Relaxed structures: CaTiF6

In CaTiF6, one Ca atom in 4 was replaced by Sr, Y or Lu. All runs used one cell of 32 atoms, in which the atoms and the lattice relaxed.

CaTiF6 (C2/m), relaxed in r2SCAN (our DFT code):
{"group": "C2/m", "cell": {"a": 10.091, "b": 5.827, "c": 5.826, "beta": 125.26}, "sites": [["Ca", "2a", 0, 0, 0], ["F", "4i", 0.2269, 0.5, 0.7197], ["F", "8j", 0.0036, 0.2731, 0.7305], ["Ti", "2d", 0, 0.5, 0.5]]}

CaTiF6 (C2/m), relaxed in r2SCAN+rVV10 (our DFT code):
{"group": "C2/m", "cell": {"a": 10.058, "b": 5.809, "c": 5.807, "beta": 125.26}, "sites": [["Ca", "2a", 0, 0, 0], ["F", "4i", 0.2273, 0.5, 0.7178], ["F", "8j", 0.0047, 0.2727, 0.732], ["Ti", "2d", 0, 0.5, 0.5]]}

CaTiF6 (C2/m), relaxed in WC (SIESTA):
{"group": "C2/m", "cell": {"a": 10.039, "b": 5.799, "c": 5.796, "beta": 125.26}, "sites": [["Ca", "2a", 0, 0, 0], ["F", "4i", 0.2277, 0.5, 0.7372], ["F", "8j", 0.0048, 0.2723, 0.277], ["Ti", "2d", 0, 0.5, 0.5]]}

Sr substituting for Ca in CaTiF6 (C2/m), 1 in 4, relaxed in r2SCAN (our DFT code) (doubtful: the cells may differ in a second way, such as a distortion that only some of them made, so their differences needn't come from the stated change):
32
Lattice="3.0434 5.8398 -4.7262 3.2282 -5.8399 -4.6018 -3.5646 0.1589 -9.1518" pbc="T T T"
F 0.824 -1.151 -15.224
F 0.492 2.027 -14.752
F 0.704 -3.702 -14.594
F 3.259 1.343 -12.949
F 3.248 -1.312 -12.806
F 1.083 0.064 -12.181
Ti 2.866 0.084 -11.62
F 4.652 0.105 -11.102
F -0.177 -2.985 -10.875
F -0.268 3.124 -10.909
F -2.08 -1.228 -10.416
F 2.476 1.471 -10.422
F 2.468 -1.172 -10.286
Ca 1.309 3.017 -9.267
Ca 1.398 -2.859 -9.227
F 0.239 1.331 -8.208
F 0.231 -1.312 -8.072
F 4.786 1.386 -8.078
F 2.975 -2.965 -7.585
F 2.884 3.144 -7.619
F -1.945 0.053 -7.392
Ti -0.16 0.074 -6.874
F 1.624 0.095 -6.313
F -0.542 1.471 -5.688
F -0.552 -1.184 -5.545
Ca 3.136 0 -4.671
F 2.003 3.86 -3.9
F 2.214 -1.869 -3.742
F 1.882 1.31 -3.27
Ti 1.522 2.92 -2.37
Ti 1.614 -2.92 -2.308
Sr 0 0 -0.007

Sr substituting for Ca in CaTiF6 (C2/m), 1 in 4, relaxed in PBEsol (our DFT code):
32
Lattice="3.2429 5.8316 -4.8407 3.2649 -5.8325 -4.827 -3.6438 0.0179 -9.4481" pbc="T T T"
F 0.664 -1.347 -15.809
F 0.48 -3.914 -15.354
F 0.404 1.866 -15.399
F 3.678 1.331 -13.157
F 3.69 -1.32 -13.143
F 1.402 -0.003 -12.993
Ti 2.996 0.008 -12.021
F 4.587 0.021 -11.071
F -2.486 -1.353 -10.965
F -0.401 -2.959 -10.902
F 2.316 -1.312 -10.88
F 2.304 1.334 -10.893
F -0.408 2.98 -10.915
Ca 1.438 -2.916 -9.562
Ca 1.426 2.932 -9.569
F 0.548 1.329 -8.251
F 3.272 -2.964 -8.215
F 0.56 -1.317 -8.237
F 5.35 1.37 -8.166
F 3.265 2.976 -8.229
F -1.723 -0.005 -8.06
Ti -0.132 0.008 -7.109
F 1.462 0.019 -6.137
F -0.815 -1.314 -5.973
F -0.826 1.337 -5.987
Ca 3.254 -0.001 -4.841
F 2.384 3.93 -3.777
F 2.46 -1.85 -3.731
F 2.2 1.364 -3.321
Ti 1.632 -2.916 -2.421
Ti 1.621 2.916 -2.428
Sr 0 0 -0.007

Sr substituting for Ca in CaTiF6 (C2/m), 1 in 4, relaxed in r2SCAN+rVV10 (our DFT code) (doubtful: the cells may differ in a second way, such as a distortion that only some of them made, so their differences needn't come from the stated change):
32
Lattice="2.5692 5.7553 -4.5259 3.2112 -5.7527 -4.0905 -3.5281 0.5461 -8.6169" pbc="T T T"
F 0.834 -0.609 -14.233
F 0.257 2.506 -13.61
F 0.621 -3.086 -13.314
F 2.807 1.251 -12.398
F 2.625 -1.335 -11.751
F 0.683 0.357 -11.135
Ti 2.524 0.287 -10.82
F 4.359 0.215 -10.545
F -0.412 3.36 -10.493
F -0.095 -2.634 -10.353
F 2.405 1.895 -9.872
F -1.822 -0.727 -9.737
F 2.245 -0.691 -9.245
Ca 0.965 3.167 -8.7
Ca 1.286 -2.618 -8.546
F 0.006 1.239 -8.002
F 4.074 1.276 -7.51
F -0.153 -1.346 -7.374
F 2.347 3.183 -6.893
F 2.664 -2.811 -6.754
F -2.107 0.334 -6.701
Ti -0.272 0.262 -6.426
F 1.569 0.192 -6.112
F -0.374 1.884 -5.495
F -0.556 -0.702 -4.849
Ca 2.89 0.001 -4.315
F 1.631 3.635 -3.932
F 1.995 -1.957 -3.637
F 1.418 1.158 -3.013
Ti 1.284 2.878 -2.27
Ti 1.605 -2.876 -2.052
Sr 0 0 -0.007

Sr substituting for Ca in CaTiF6 (C2/m), 1 in 4, relaxed in WC (SIESTA) (doubtful: it relaxed to a cell whose proportions differ from the given one's by over 8%):
32
Lattice="2.5061 5.7557 -4.505 3.2251 -5.7552 -4.0208 -3.5355 0.6085 -8.5517" pbc="T T T"
F 0.83 -0.542 -14.092
F 0.212 2.586 -13.469
F 0.619 -3.02 -13.158
F 2.755 1.258 -12.317
F 2.563 -1.322 -11.631
F 0.636 0.397 -11.009
Ti 2.485 0.315 -10.719
F 4.326 0.227 -10.465
F -0.441 3.413 -10.448
F -0.088 -2.571 -10.269
F 2.395 1.942 -9.792
F -1.813 -0.65 -9.655
F 2.218 -0.638 -9.12
Ca 0.917 3.196 -8.641
Ca 1.279 -2.587 -8.449
F -0.023 1.247 -7.971
F 4.008 1.259 -7.436
F -0.2 -1.333 -7.299
F 2.283 3.18 -6.822
F 2.636 -2.804 -6.643
F -2.131 0.382 -6.626
Ti -0.289 0.295 -6.372
F 1.559 0.212 -6.082
F -0.367 1.932 -5.46
F -0.559 -0.649 -4.774
Ca 2.865 0 -4.269
F 1.576 3.629 -3.933
F 1.983 -1.977 -3.622
F 1.365 1.151 -2.999
Ti 1.253 2.878 -2.259
Ti 1.612 -2.877 -2.017
Sr 0 0 -0.007

Y substituting for Ca in CaTiF6 (C2/m), 1 in 4, spin-polarized, relaxed in r2SCAN (our DFT code):
{"group": "C2/m", "cell": {"a": 11.659, "b": 11.667, "c": 10.087, "beta": 125.15}, "sites": [["Ca", "2b", 0, 0.5, 0], ["Ca", "4h", 0, 0.2504, 0.5], ["F", "4i", 0.1336, 0, 0.2641], ["F", "4i", 0.1402, 0.5, 0.2748], ["F", "8j", 0.1309, 0.1316, 0.9981], ["F", "8j", 0.1326, 0.1135, 0.4922], ["F", "8j", 0.1339, 0.3641, 0.9964], ["F", "8j", 0.137, 0.2509, 0.7714], ["F", "8j", 0.1395, 0.3867, 0.5044], ["Ti", "4e", 0.25, 0.25, 0], ["Ti", "4i", 0.2499, 0, 0.5008], ["Y", "2a", 0, 0, 0]]}

Y substituting for Ca in CaTiF6 (C2/m), 1 in 4, spin-polarized, relaxed in PBEsol (our DFT code):
{"group": "C2/m", "cell": {"a": 11.628, "b": 11.63, "c": 10.074, "beta": 125.23}, "sites": [["Ca", "2b", 0, 0.5, 0], ["Ca", "4h", 0, 0.25, 0.5], ["F", "4i", 0.1285, 0, 0.2627], ["F", "4i", 0.1335, 0.5, 0.2737], ["F", "8j", 0.133, 0.2504, 0.7721], ["F", "8j", 0.1332, 0.1319, 0.0027], ["F", "8j", 0.1349, 0.1137, 0.4971], ["F", "8j", 0.1377, 0.3641, 0.0036], ["F", "8j", 0.1409, 0.3863, 0.5092], ["Ti", "4e", 0.25, 0.25, 0], ["Ti", "4i", 0.2495, 0.5, 0.4993], ["Y", "2a", 0, 0, 0]]}

Y substituting for Ca in CaTiF6 (C2/m), 1 in 4, spin-polarized, relaxed in r2SCAN+rVV10 (our DFT code):
{"group": "C2/m", "cell": {"a": 11.628, "b": 11.624, "c": 10.055, "beta": 125.15}, "sites": [["Ca", "2b", 0, 0.5, 0], ["Ca", "4h", 0, 0.2504, 0.5], ["F", "4i", 0.1351, 0, 0.2643], ["F", "4i", 0.1411, 0.5, 0.274], ["F", "8j", 0.1302, 0.1317, 0.9969], ["F", "8j", 0.1317, 0.1134, 0.4911], ["F", "8j", 0.1336, 0.3642, 0.9956], ["F", "8j", 0.1378, 0.2509, 0.7704], ["F", "8j", 0.1383, 0.3867, 0.5028], ["Ti", "4e", 0.25, 0.25, 0], ["Ti", "4i", 0.25, 0, 0.501], ["Y", "2a", 0, 0, 0]]}

Y substituting for Ca in CaTiF6 (C2/m), 1 in 4, spin-polarized, relaxed in WC (SIESTA):
{"group": "C2/m", "cell": {"a": 11.593, "b": 11.602, "c": 10.035, "beta": 125.16}, "sites": [["Ca", "2b", 0, 0.5, 0], ["Ca", "4h", 0, 0.2504, 0.5], ["F", "4i", 0.136, 0, 0.2626], ["F", "4i", 0.1424, 0.5, 0.2732], ["F", "8j", 0.1295, 0.1319, 0.9952], ["F", "8j", 0.13, 0.1139, 0.4884], ["F", "8j", 0.133, 0.3643, 0.9946], ["F", "8j", 0.1374, 0.3862, 0.5018], ["F", "8j", 0.1408, 0.25, 0.7717], ["Ti", "4e", 0.25, 0.25, 0], ["Ti", "4i", 0.2498, 0, 0.5008], ["Y", "2a", 0, 0, 0]]}

Lu substituting for Ca in CaTiF6 (C2/m), 1 in 4, spin-polarized, relaxed in r2SCAN (our DFT code):
{"group": "C2/m", "cell": {"a": 11.627, "b": 11.619, "c": 10.06, "beta": 125.15}, "sites": [["Ca", "2b", 0, 0.5, 0], ["Ca", "4h", 0, 0.2505, 0.5], ["F", "4i", 0.1271, 0, 0.2598], ["F", "4i", 0.1362, 0.5, 0.2773], ["F", "8j", 0.1315, 0.1303, 0.0023], ["F", "8j", 0.1318, 0.2518, 0.7713], ["F", "8j", 0.1331, 0.1133, 0.4939], ["F", "8j", 0.1367, 0.3645, 0.0024], ["F", "8j", 0.1429, 0.3867, 0.5123], ["Lu", "2a", 0, 0, 0], ["Ti", "4e", 0.25, 0.25, 0], ["Ti", "4i", 0.2487, 0, 0.4979]]}

Lu substituting for Ca in CaTiF6 (C2/m), 1 in 4, spin-polarized, relaxed in PBEsol (our DFT code):
{"group": "C2/m", "cell": {"a": 11.592, "b": 11.595, "c": 10.047, "beta": 125.21}, "sites": [["Ca", "2b", 0, 0.5, 0], ["Ca", "4h", 0, 0.25, 0.5], ["F", "4i", 0.1264, 0, 0.2588], ["F", "4i", 0.134, 0.5, 0.2756], ["F", "8j", 0.132, 0.1307, 0.0026], ["F", "8j", 0.1325, 0.251, 0.7721], ["F", "8j", 0.1336, 0.1138, 0.4949], ["F", "8j", 0.138, 0.3643, 0.0046], ["F", "8j", 0.1422, 0.3861, 0.5121], ["Lu", "2a", 0, 0, 0], ["Ti", "4e", 0.25, 0.25, 0], ["Ti", "4i", 0.2493, 0, 0.4983]]}

Lu substituting for Ca in CaTiF6 (C2/m), 1 in 4, spin-polarized, relaxed in r2SCAN+rVV10 (our DFT code) (doubtful: the cells may differ in a second way, such as a distortion that only some of them made, so their differences needn't come from the stated change):
{"group": "C2/m", "cell": {"a": 11.061, "b": 11.623, "c": 9.599, "beta": 125.11}, "sites": [["Ca", "2b", 0, 0.5, 0], ["Ca", "4h", 0, 0.2499, 0.5], ["F", "4i", 0.1823, 0, 0.2627], ["F", "4i", 0.196, 0.5, 0.2774], ["F", "8j", 0.1051, 0.1133, 0.4381], ["F", "8j", 0.1072, 0.3634, 0.9418], ["F", "8j", 0.1076, 0.1297, 0.9519], ["F", "8j", 0.1151, 0.3871, 0.4536], ["F", "8j", 0.1924, 0.2444, 0.7726], ["Lu", "2a", 0, 0, 0], ["Ti", "4e", 0.25, 0.25, 0], ["Ti", "4i", 0.2468, 0, 0.4996]]}

Lu substituting for Ca in CaTiF6 (C2/m), 1 in 4, spin-polarized, relaxed in WC (SIESTA):
{"group": "C2/m", "cell": {"a": 11.568, "b": 11.565, "c": 10.024, "beta": 125.23}, "sites": [["Ca", "2b", 0, 0.5, 0], ["Ca", "4h", 0, 0.2503, 0.5], ["F", "4i", 0.1244, 0, 0.2593], ["F", "4i", 0.1315, 0.5, 0.2747], ["F", "8j", 0.1295, 0.252, 0.7718], ["F", "8j", 0.1329, 0.1307, 0.0043], ["F", "8j", 0.1342, 0.1139, 0.4968], ["F", "8j", 0.1393, 0.3646, 0.0073], ["F", "8j", 0.1433, 0.386, 0.5143], ["Lu", "2a", 0, 0, 0], ["Ti", "4e", 0.25, 0.25, 0], ["Ti", "4i", 0.2495, 0, 0.499]]}
